ZnFe2O4 (Fd-3m)

The starting structure is Materials Project mp-19313.

VASP relaxed the atoms and the lattice in PBE+U, with PBE PAW potentials (O, Fe_pv, Zn), a 520 eV cutoff, Gaussian smearing of 0.05 eV, U = 5.3 eV on Fe d and 4×4×4 k-points along the computed cell's own vectors. r2SCAN was run once at that geometry, with no U, from the same starting spins. The spins are collinear and spin–orbit coupling is left out, so no moment has an orbital part. An atom's moment is the part within a sphere round it, so the atoms' moments needn't add up to the cell's. In a test, such moments on V to Ni lay typically 0.2 to 0.4 μB from measured ordered moments. In a test, a search of spin orders like the one below ended with antiparallel spins for three in four known antiferromagnets, and with parallel ones for seven in eight ferromagnets.

Computing times, on virtual CPUs of a shared server
Method | k-points | Work | Runs | Total CPU time
PBE+U (VASP) | 4×4×4 | 1 cell of 28 atoms, relaxed | 6 | 3.5 h
r2SCAN (VASP) | 4×4×4 | 1 cell of 28 atoms, fixed geometry | 1 | 2 h
A total includes any relaxation, mostly from another method's geometry, and further runs for band edges, spin states, other properties or references, whose cells and meshes can differ.

The PBE+U formation energy is against the pure elements, each relaxed by the same method but with no U on Fe. It includes the fitted corrections of Wang et al. (2021) that the Materials Project uses: −0.687 eV for each O and −2.256 eV for each Fe. In a test on known compounds, such values lay typically 0.05 eV per atom from measured enthalpies, and over 0.18 in one case of ten. It doesn't show whether the crystal is stable against other compounds.

The crystal is cubic (Fd-3m). Its 28-atom cell in JSON:
{"lattice_angstrom": [[-4.2693, 0.0, -4.2693], [4.2693, -4.2693, 0.0], [-8.5386, -4.2693, 4.2693]], "species": ["O", "O", "O", "O", "O", "O", "O", "O", "O", "O", "O", "O", "O", "O", "O", "O", "Fe", "Fe", "Fe", "Fe", "Fe", "Fe", "Fe", "Fe", "Zn", "Zn", "Zn", "Zn"], "fractional": [[0.0361, 0.4217, 0.8072], [0.5783, 0.9639, 0.8072], [0.8072, 0.1928, 0.5783], [0.2967, 0.7033, 0.5678], [0.0678, 0.9322, 0.7967], [0.2967, 0.1611, 0.5678], [0.5783, 0.4217, 0.8072], [0.8389, 0.7033, 0.5678], [0.5361, 0.9217, 0.3072], [0.0783, 0.4639, 0.3072], [0.3072, 0.6928, 0.0783], [0.7967, 0.2033, 0.0678], [0.5678, 0.4322, 0.2967], [0.7967, 0.6611, 0.0678], [0.0783, 0.9217, 0.3072], [0.3389, 0.2033, 0.0678], [0.9375, 0.0625, 0.6875], [0.4375, 0.0625, 0.6875], [0.9375, 0.5625, 0.6875], [0.6875, 0.3125, 0.9375], [0.4375, 0.5625, 0.1875], [0.9375, 0.5625, 0.1875], [0.4375, 0.0625, 0.1875], [0.1875, 0.8125, 0.4375], [0.0, 0.0, 0.0], [0.375, 0.625, 0.875], [0.5, 0.5, 0.5], [0.875, 0.125, 0.375]]}

Spin moments in μB, in the same order of atoms:
PBE+U: 0.24 0.24 0.24 0.08 0.24 0.08 0.24 0.08 −0.24 −0.24 −0.24 −0.08 −0.24 −0.08 −0.24 −0.08 4.30 4.30 4.30 4.29 −4.30 −4.30 −4.30 −4.29 0.00 0.03 0.00 −0.03
r2SCAN: 0.31 0.31 0.31 0.11 0.31 0.11 0.31 0.11 −0.31 −0.31 −0.31 −0.11 −0.31 −0.11 −0.31 −0.11 4.14 4.14 4.14 4.11 −4.14 −4.14 −4.14 −4.11 0.00 0.03 0.00 −0.03

Property | Method and value
Net spin moment of the 28-atom cell | PBE+U gives 0.00 μB, r2SCAN gives 0.00 μB
Formation energy | PBE+U gives −1.752 eV/atom
Volume | PBE+U gives 11.12 Å³ per atom

In PBE+U the state given has antiparallel spins that cancel, and a gap at the computed k-points. Its spins started with sizes of 5 μB on Fe. The cell was doubled to hold this order. The crystal was first relaxed from a start with parallel spins, and two other patterns of signs were then tried at that geometry. The lower lay 14 meV per atom of Fe below the first state, so it was relaxed in its turn and is the one given. The first had parallel spins, with a net moment of 40.00 μB for this cell. An order that wasn't tried may lie lower. The relaxation kept the symmetry of the atoms and their starting spins. Any distortions of under 0.02 Å were then averaged out.

The measured lattice constant a is 8.442 Å (Ono et al., 2014; the middle of 3 reports), while PBE+U gives 8.539 Å. The measured formation enthalpy is −1.759 eV/atom at 298 K (quoted by Robie and Hemingway, 1995; one of 2 reports; it is an enthalpy at finite temperature), while PBE+U gives −1.752 eV/atom. The measured ordered moment of Fe is 3 μB at 6 K (Dronova et al., 2023; it includes the orbital moment), while PBE+U gives 4.30 μB.